Relaxed structures: TiTaSi4

In TiTaSi4, one Ti atom in 6 was replaced by V, Zr or Mo. All runs used one cell of 36 atoms, in which the atoms and the lattice relaxed.

Mo substituting for Ti in TiTaSi4 (F222), 1 in 6, relaxed in PBE:
{"group": "C222", "cell": {"a": 8.64, "b": 14.37, "c": 8.342}, "sites": [["Mo", "2c", 0, 0.5, 0.5], ["Si", "4i", 0, 0, 0.3483], ["Si", "4j", 0, 0.5, 0.1544], ["Si", "4k", 0.25, 0.25, 0.5892], ["Si", "4k", 0.25, 0.25, 0.9106], ["Si", "8l", 0.0005, 0.1668, 0.1534], ["Si", "8l", 0.001, 0.3328, 0.6546], ["Si", "8l", 0.2498, 0.0831, 0.0906], ["Si", "8l", 0.2499, 0.4167, 0.407], ["Ta", "4k", 0.25, 0.25, 0.2514], ["Ta", "8l", 0.2496, 0.0833, 0.7513], ["Ti", "2a", 0, 0, 0], ["Ti", "4g", 0, 0.3337, 0], ["Ti", "4h", 0, 0.1662, 0.5]]}
